Relaxed structures: LaRu3Si2

In LaRu3Si2, every La atom was replaced by Nd, Sm or Gd. Each began in the structure of LaRu3Si2, and the atoms and the lattice relaxed within its symmetry.

LaRu3Si2 (P6/mmm), relaxed in PBEsol (VASP):
{"group": "P6/mmm", "cell": {"a": 5.626, "c": 3.575}, "sites": [["La", "1a", 0, 0, 0], ["Ru", "3g", 0, 0.5, 0.5], ["Si", "2c", "1/3", "2/3", 0]]}

NdRu3Si2 (P6/mmm), unstable to distortion according to a learned potential, relaxed in PBEsol (VASP):
{"group": "P6/mmm", "cell": {"a": 5.566, "c": 3.601}, "sites": [["Nd", "1a", 0, 0, 0], ["Ru", "3g", 0, 0.5, 0.5], ["Si", "2c", "1/3", "2/3", 0]]}

SmRu3Si2 (P6/mmm), spin-polarized, unstable to distortion according to a learned potential, relaxed in PBEsol (VASP):
{"group": "P6/mmm", "cell": {"a": 5.556, "c": 3.591}, "sites": [["Ru", "3g", 0, 0.5, 0.5], ["Si", "2c", "1/3", "2/3", 0], ["Sm", "1a", 0, 0, 0]]}
